Relaxed structures: Ta2WV3C6

In Ta2WV3C6, one V atom in 6 (site 2 of 2) was replaced by Ti or Cr. All runs used one cell of 24 atoms, in which the atoms and the lattice relaxed.

Ta2WV3C6 (P-1), relaxed in PBEsol:
{"group": "P-1", "cell": {"a": 3.034, "b": 5.208, "c": 7.989, "alpha": 108.65, "beta": 100.94, "gamma": 90.02}, "sites": [["C", "2i", 0.0831, 0.4057, 0.1664], ["C", "2i", 0.2486, 0.2608, 0.497], ["C", "2i", 0.4194, 0.0758, 0.8389], ["Ta", "2i", 0.1658, 0.8322, 0.3319], ["V", "1a", 0, 0, 0], ["V", "2i", 0.3345, 0.6681, 0.669], ["W", "1e", 0.5, 0.5, 0]]}

Ta2WV3C6 (P-1), relaxed in r2SCAN:
{"group": "P-1", "cell": {"a": 3.052, "b": 5.24, "c": 8.035, "alpha": 108.66, "beta": 100.95, "gamma": 90.01}, "sites": [["C", "2i", 0.083, 0.4068, 0.1661], ["C", "2i", 0.2488, 0.2593, 0.4976], ["C", "2i", 0.4192, 0.0769, 0.8385], ["Ta", "2i", 0.1657, 0.8321, 0.3316], ["V", "1a", 0, 0, 0], ["V", "2i", 0.3344, 0.6678, 0.6689], ["W", "1e", 0.5, 0.5, 0]]}

Ta2WV3C6 (P-1), relaxed in HSE06:
{"group": "P-1", "cell": {"a": 3.034, "b": 5.208, "c": 7.984, "alpha": 71.35, "beta": 79.05, "gamma": 89.98}, "sites": [["C", "2i", 0.0833, 0.4049, 0.8336], ["C", "2i", 0.2486, 0.2609, 0.5029], ["C", "2i", 0.4197, 0.0752, 0.1608], ["Ta", "2i", 0.1657, 0.8321, 0.6687], ["V", "1a", 0, 0, 0], ["V", "2i", 0.3344, 0.6674, 0.3311], ["W", "1e", 0.5, 0.5, 0]]}

Ti substituting for V (site 2 of 2) in Ta2WV3C6 (P-1), 1 in 6, relaxed in PBEsol:
24
Lattice="-1.6987 -3.0421 4.9445 1.6998 -3.0417 -4.9439 7.8714 1.5195 -0.0124" pbc="T T T"
Ta 6.672 -1.524 -4.111
C 5.159 -3.04 -3.679
C 2.298 -3.048 -2.938
W 8.695 0.018 -2.43
C 7.264 -1.515 -2.025
Ti 5.833 -3.045 -1.653
C 4.385 -1.506 -1.29
Ta 2.885 -3.039 -0.831
Ta 2.887 -0.008 -0.827
C 1.397 -4.562 -0.363
C 1.414 -1.523 -0.356
V 0.021 -3.005 -0.044
V 0.028 -0.033 -0.047
C 6.491 -3.043 0.405
C 6.48 0 0.38
Ta 4.975 -1.523 0.829
C 3.473 -3.045 1.282
V 2.036 -4.54 1.598
V 2.07 -1.536 1.602
C 0.615 -3.04 2
W -0.857 -1.556 2.518
C 5.54 -1.53 2.924
V 4.157 -3.028 3.271
C 2.681 -1.536 3.657

Ti substituting for V (site 2 of 2) in Ta2WV3C6 (P-1), 1 in 6, relaxed in r2SCAN:
24
Lattice="-1.711 -3.0611 4.9763 1.714 -3.0619 -4.9758 7.9174 1.5269 -0.0176" pbc="T T T"
Ta 6.718 -1.538 -4.135
C 5.197 -3.061 -3.711
C 2.306 -3.072 -2.95
W 8.739 0.026 -2.446
C 7.321 -1.529 -2.046
Ti 5.872 -3.064 -1.666
C 4.407 -1.518 -1.292
Ta 2.903 -3.062 -0.849
Ta 2.906 -0.017 -0.829
C 1.408 -4.591 -0.374
C 1.432 -1.535 -0.363
V 0.019 -3 -0.045
V 0.027 -0.046 -0.048
C 6.521 -3.064 0.409
C 6.51 -0.002 0.383
Ta 5.012 -1.538 0.83
C 3.502 -3.066 1.279
V 2.029 -4.542 1.598
V 2.095 -1.559 1.609
C 0.622 -3.063 2.017
W -0.847 -1.603 2.534
C 5.564 -1.54 2.936
V 4.173 -3.028 3.285
C 2.688 -1.544 3.686

Ti substituting for V (site 2 of 2) in Ta2WV3C6 (P-1), 1 in 6, relaxed in HSE06:
24
Lattice="-1.7008 -3.0459 4.9503 1.7037 -3.0439 -4.9481 7.8677 1.5188 -0.0187" pbc="T T T"
Ta 6.68 -1.527 -4.111
C 5.157 -3.041 -3.683
C 2.291 -3.057 -2.943
W 8.685 0.035 -2.422
C 7.267 -1.518 -2.028
Ti 5.829 -3.048 -1.653
C 4.385 -1.508 -1.293
Ta 2.877 -3.039 -0.848
Ta 2.885 -0.018 -0.827
C 1.391 -4.568 -0.354
C 1.426 -1.527 -0.349
V 0.03 -2.967 -0.06
V 0.038 -0.076 -0.057
C 6.489 -3.046 0.404
C 6.478 -0.003 0.379
Ta 4.98 -1.526 0.827
C 3.473 -3.05 1.28
V 2.022 -4.531 1.568
V 2.073 -1.548 1.594
C 0.617 -3.043 1.998
W -0.864 -1.59 2.554
C 5.515 -1.532 2.928
V 4.175 -3.016 3.257
C 2.676 -1.538 3.658

Cr substituting for V (site 2 of 2) in Ta2WV3C6 (P-1), 1 in 6, spin-polarized, relaxed in PBEsol:
24
Lattice="-1.68 -3.0326 4.9112 1.6788 -3.036 -4.9137 7.8422 1.5186 0.0099" pbc="T T T"
Ta 6.66 -1.518 -4.079
C 5.129 -3.034 -3.622
C 2.3 -3.033 -2.92
C 7.232 -1.525 -1.982
Cr 5.736 -3.014 -1.634
V 5.809 -0.008 -1.612
C 4.392 -1.518 -1.278
Ta 2.895 -3.032 -0.829
Ta 2.904 -0.003 -0.818
C 1.39 -4.553 -0.378
C 1.401 -1.517 -0.382
V 7.829 -1.482 0.034
V 0.002 -0.032 0.005
C 6.458 -3.032 0.368
C 6.445 0 0.377
Ta 4.961 -1.517 0.837
C 3.47 -3.037 1.285
V 2.029 -4.533 1.637
V 1.976 -1.539 1.603
C 0.636 -3.037 1.997
W -0.837 -1.541 2.447
W -0.795 -4.527 2.465
C 5.526 -1.504 2.935
C 2.706 -1.512 3.625

Cr substituting for V (site 2 of 2) in Ta2WV3C6 (P-1), 1 in 6, spin-polarized, relaxed in r2SCAN (doubtful):
24
Lattice="-1.6978 -3.0588 4.9529 1.7014 -3.0674 -4.957 7.912 1.5269 0.0024" pbc="T T T"
Ta 6.73 -1.535 -4.094
C 5.19 -3.071 -3.68
C 2.315 -3.062 -2.946
C 7.329 -1.551 -2.018
Cr 5.81 -3.065 -1.655
C 4.414 -1.53 -1.278
Ta 2.93 -3.077 -0.854
Ta 2.921 -0.003 -0.82
C 1.42 -4.596 -0.397
C 1.423 -1.534 -0.391
V 7.912 -4.594 -0.005
V 0.002 -3.042 0.025
C 6.503 -3.063 0.389
C 6.496 -0.001 0.385
Ta 5.011 -1.544 0.841
C 3.507 -3.068 1.278
V 2.025 -4.533 1.637
V 1.974 -1.587 1.584
C 0.643 -3.071 2.02
W -0.789 -4.555 2.51
W -0.82 -1.594 2.461
C 5.586 -1.527 2.938
V 4.141 -3.043 3.327
C 2.703 -1.53 3.673
